Hf2ZrS5Se (P3m1)

The starting structure is that of HfS2 (P-3m1), with 1/6 of the S replaced by Se and 1/3 of the Hf replaced by Zr in one ordered arrangement.

The geometry is from PBE+D3(BJ) (GPAW, 550 eV cutoff) under symmetry constraints. Single-point runs followed with the hybrid HSEsol (VASP) and LAK (VASP).

Computing times, on virtual CPUs of a shared server
Method | k-points | One run
PBE+D3(BJ) (GPAW) | 11×11×2 | 5.2 min on 2 CPUs
LAK (VASP) | 11×11×2 | not given
HSEsol (VASP) | 6×6×1 | not given
One run is the wall time to compute the 9-atom cell from scratch, at fixed geometry with those k-points, plus any analysis of its bands, orbitals and charges, which differs between methods.

The formation energy's elemental references include the S8 molecule.

Property | Method and value
Band gap (eV) | PBE+D3(BJ) gives 0.37, HSEsol gives 1.03, LAK gives 0.83
Formation energy (eV/atom) | PBE+D3(BJ) gives −1.637
Volume per atom (Å³) | PBE+D3(BJ) gives 22.07
Harmonic-mean electron mass (m_e) | PBE+D3(BJ) gives 0.619
Harmonic-mean hole mass (m_e) | PBE+D3(BJ) gives 0.31

In PBE+D3(BJ) the gap is indirect; the valence edge is mainly Se p and S p; the conduction edge is mainly Zr d.

Trigonal, P3m1 (No. 156), with a = 3.632 Å, c = 17.386 Å
S 1c (2/3, 1/3, 0.2522), 1c (2/3, 1/3, 0.5823), 1b (1/3, 2/3, 0.4201), 1c (2/3, 1/3, 0.9123), 1b (1/3, 2/3, 0.7486)
Se 1b (1/3, 2/3, 0.0887)
Zr 1a (0, 0, 0.3362)
Hf 1a (0, 0, 0.9940), 1a (0, 0, 0.6655)

Zr has 6 S at 2.55 to 2.56 Å.